Relaxed structures: Ba2NiGe

In Ba2NiGe, a fraction x of the Ni atoms was replaced by Co. Every composition used one cell of 12 atoms with 3 of these sites, and the atoms and the lattice relaxed.

Ba2NiGe (Cm), relaxed in PBEsol:
{"group": "Cm", "cell": {"a": 7.382, "b": 4.261, "c": 9.048, "beta": 106.11}, "sites": [["Ba", "2a", 0.1634, 0, 0.4846], ["Ba", "2a", 0.4987, 0.5, 0.0016], ["Ge", "2a", 0.2478, 0.5, 0.2433], ["Ni", "2a", 0.4144, 0, 0.243]]}

Ba2NiGe (Cm), relaxed in r2SCAN:
{"group": "Cm", "cell": {"a": 7.486, "b": 4.324, "c": 9.327, "beta": 106.17}, "sites": [["Ba", "2a", 0.0016, 0, 0.9947], ["Ba", "2a", 0.3362, 0.5, 0.519], ["Ge", "2a", 0.2523, 0, 0.7567], ["Ni", "2a", 0.0857, 0.5, 0.757]]}

Ba2NiGe (Cm), relaxed in HSEsol:
{"group": "Cm", "cell": {"a": 7.443, "b": 4.296, "c": 9.206, "beta": 106.38}, "sites": [["Ba", "2a", 0.1629, 0, 0.4773], ["Ba", "2a", 0.4992, 0.5, 0.009], ["Ge", "2a", 0.2478, 0.5, 0.2433], ["Ni", "2a", 0.4144, 0, 0.2431]]}

Ba2NiGe (Cm), relaxed in HSE06:
{"group": "Cm", "cell": {"a": 7.552, "b": 4.36, "c": 9.334, "beta": 106.35}, "sites": [["Ba", "2a", 0.1621, 0, 0.4758], ["Ba", "2a", 0.5, 0.5, 0.0105], ["Ge", "2a", 0.2477, 0.5, 0.2433], ["Ni", "2a", 0.4144, 0, 0.2431]]}

Ba6CoNi2Ge3 (Cm), spin-polarized, relaxed in r2SCAN (doubtful):
{"group": "Cm", "cell": {"a": 7.562, "b": 13.103, "c": 9.203, "beta": 106.4}, "sites": [["Ba", "2a", 0.0065, 0.5, 0.5168], ["Ba", "2a", 0.1771, 0.5, 0.9986], ["Ba", "4b", 0.0016, 0.1691, 0.5172], ["Ba", "4b", 0.1647, 0.1701, 0.9991], ["Co", "2a", 0.2504, 0, 0.7525], ["Ge", "2a", 0.4198, 0.5, 0.755], ["Ge", "4b", 0.4183, 0.166, 0.7567], ["Ni", "4b", 0.2523, 0.3335, 0.7568]]}

Ba6CoNi2Ge3 (Cm), spin-polarized, relaxed in HSEsol (doubtful):
{"group": "Cm", "cell": {"a": 7.557, "b": 13.096, "c": 9.149, "beta": 106.15}, "sites": [["Ba", "2a", 0.1588, 0.5, 0.0083], ["Ba", "2a", 0.3201, 0.5, 0.4761], ["Ba", "4b", 0.1734, 0.1714, 0.0082], ["Ba", "4b", 0.3293, 0.1699, 0.4759], ["Co", "2a", 0.0831, 0, 0.2494], ["Ge", "2a", 0.4153, 0, 0.2438], ["Ge", "4b", 0.4141, 0.333, 0.2436], ["Ni", "4b", 0.0808, 0.3334, 0.2424]]}

Ba6CoNi2Ge3 (Cm), spin-polarized, relaxed in HSE06 (doubtful):
{"group": "Cm", "cell": {"a": 7.669, "b": 13.29, "c": 9.232, "beta": 106.16}, "sites": [["Ba", "2a", 0.013, 0.5, 0.5233], ["Ba", "2a", 0.1743, 0.5, 0.9919], ["Ba", "4b", 0.0047, 0.17, 0.5236], ["Ba", "4b", 0.1595, 0.1708, 0.9922], ["Co", "2a", 0.2503, 0, 0.7514], ["Ge", "2a", 0.4168, 0.5, 0.7553], ["Ge", "4b", 0.4198, 0.1675, 0.7568], ["Ni", "4b", 0.2526, 0.3335, 0.7575]]}

Ba6Co2NiGe3 (Cm), spin-polarized, relaxed in r2SCAN (doubtful):
{"group": "Cm", "cell": {"a": 7.631, "b": 13.213, "c": 9.189, "beta": 106.06}, "sites": [["Ba", "2a", 0.3427, 0, 0.0019], ["Ba", "2a", 0.4947, 0, 0.4807], ["Ba", "4b", 0.3296, 0.3385, 0.0015], ["Ba", "4b", 0.4929, 0.3338, 0.4812], ["Co", "4b", 0.2486, 0.1668, 0.2457], ["Ge", "2a", 0.0823, 0, 0.2479], ["Ge", "4b", 0.082, 0.3333, 0.2459], ["Ni", "2a", 0.2467, 0.5, 0.2389]]}

Ba6Co2NiGe3 (Cm), spin-polarized, relaxed in HSEsol (doubtful):
{"group": "Cm", "cell": {"a": 7.691, "b": 13.311, "c": 9.087, "beta": 105.9}, "sites": [["Ba", "2a", 0.1745, 0, 0.5264], ["Ba", "2a", 0.3156, 0, 0.9909], ["Ba", "4b", 0.1795, 0.3345, 0.5261], ["Ba", "4b", 0.3343, 0.3408, 0.991], ["Co", "4b", 0.4177, 0.1668, 0.7537], ["Ge", "2a", 0.0858, 0.5, 0.7521], ["Ge", "4b", 0.0839, 0.1658, 0.7543], ["Ni", "2a", 0.4206, 0.5, 0.7626]]}

Ba2CoGe (Cm), spin-polarized, relaxed in PBEsol:
{"group": "Cm", "cell": {"a": 7.278, "b": 4.203, "c": 9.049, "beta": 105.64}, "sites": [["Ba", "2a", 0.0008, 0, 0.0013], ["Ba", "2a", 0.337, 0.5, 0.5123], ["Co", "2a", 0.0857, 0.5, 0.757], ["Ge", "2a", 0.2523, 0, 0.7567]]}

Ba2CoGe (Cm), spin-polarized, relaxed in r2SCAN (doubtful):
{"group": "Cm", "cell": {"a": 7.688, "b": 4.441, "c": 9.036, "beta": 106.51}, "sites": [["Ba", "2a", 0.0025, 0, 0.0075], ["Ba", "2a", 0.3372, 0.5, 0.5121], ["Co", "2a", 0.0857, 0.5, 0.757], ["Ge", "2a", 0.2503, 0, 0.7507]]}

Ba2CoGe (Cm), spin-polarized, relaxed in HSEsol (doubtful):
{"group": "Cm", "cell": {"a": 7.761, "b": 4.481, "c": 9.173, "beta": 106.41}, "sites": [["Ba", "2a", 0.0037, 0, 0.0115], ["Ba", "2a", 0.1604, 0, 0.4809], ["Co", "2a", 0.4135, 0, 0.2406], ["Ge", "2a", 0.2465, 0.5, 0.2396]]}

Ba2CoGe (Cm), spin-polarized, relaxed in HSE06 (doubtful):
{"group": "Cm", "cell": {"a": 7.885, "b": 4.553, "c": 9.291, "beta": 106.48}, "sites": [["Ba", "2a", 0.3399, 0.5, 0.5203], ["Ba", "2a", 0.496, 0.5, 0.9875], ["Co", "2a", 0.0865, 0.5, 0.7595], ["Ge", "2a", 0.2534, 0, 0.7601]]}
